Y2ScAlN4 (R3m)

Y2ScAlN4 was modelled from Y2ScInN4 (R3m; itself made from Y3ScN4 by substitution) by replacing In by Al.

How was it computed?
The geometry is from PBEsol (VASP, 520 eV cutoff) under symmetry constraints. Single-point runs followed with SCAN (VASP) and RPBE (Quantum ESPRESSO). Values from the machine-learned potential MACE-MPA-0 follow a separate relaxation.

Computing times, on virtual CPUs of a shared server
Method | k-points | One run
PBEsol (VASP) | 8×8×8 | not given
RPBE (Quantum ESPRESSO) | 8×8×8 | 2.9 min on 2 CPUs
SCAN (VASP) | 8×8×8 | not given
MACE-MPA-0 | n/a | under 1 s on 1 CPU
One run is the wall time to compute the 8-atom cell from scratch, at fixed geometry with those k-points, plus any analysis of its bands, orbitals and charges, which differs between methods.

Where are the atoms?
{"space_group": "R3m (No. 160, hexagonal axes)", "abc_angstrom": [3.25, 3.25, 31.521], "angles": [90, 90, 120], "sites": [["N", "3a", 0, 0, 0.6213], ["N", "3a", 0, 0, 0.8842], ["N", "3a", 0, 0, 0.3686], ["N", "3a", 0, 0, 0.1266], ["Sc", "3a", 0, 0, 0.9943], ["Y", "3a", 0, 0, 0.7472], ["Y", "3a", 0, 0, 0.5055], ["Al", "3a", 0, 0, 0.2523]]}

Y has 6 N at 2.36 to 2.37 Å; Sc has 6 N at 2.26 to 2.28 Å; Al has 6 N at 2.17 to 2.19 Å.

What does the calculation predict?
Property | Method and value
Band gap (eV) | PBEsol gives 0.15, SCAN gives 0.62, RPBE gives 0.31
Formation energy (eV/atom) | PBEsol gives −1.660, MACE-MPA-0 gives −1.518
Volume per atom (Å³) | PBEsol gives 12.01, MACE-MPA-0 gives 12.38
Bulk modulus (GPa) | MACE-MPA-0 gives 185
Harmonic-mean electron mass (m_e) | SCAN gives 0.275
Harmonic-mean hole mass (m_e) | SCAN gives 0.43

What is known of its stability?
At 0 K, MACE-MPA-0 finds no imaginary vibration in a supercell of 32 atoms.